Relaxed structures: SnGeSeTe

Sheets with different numbers of (001) layers were taken from layered SnGeSeTe, stacked as in the bulk. Indices refer to the conventional cell of the ordered crystal (Pmc21). Each sheet stands free in vacuum, and its atoms and in-plane lattice relaxed.

A sheet of SnGeSeTe (Pmc21), 4 layers, relaxed in rev-vdW-DF2 (VASP):
16
Lattice="4.1511 0 0 0 4.7333 0 0 0 33.2608" pbc="T T F"
Ge 0 0.543 6.586
Se 2.076 3.616 6.827
Te 0 1.159 9.273
Sn 2.076 3.258 9.582
Ge 0 4.271 12.215
Se 2.076 1.158 12.565
Te 0 3.574 14.931
Sn 2.076 1.496 15.344
Ge 0 0.421 17.912
Se 2.076 3.531 18.249
Te 0 1.11 20.635
Sn 2.076 3.191 21.024
Ge 0 4.247 23.682
Se 2.076 1.174 23.901
Te 0 3.622 26.417
Sn 2.076 1.494 26.616
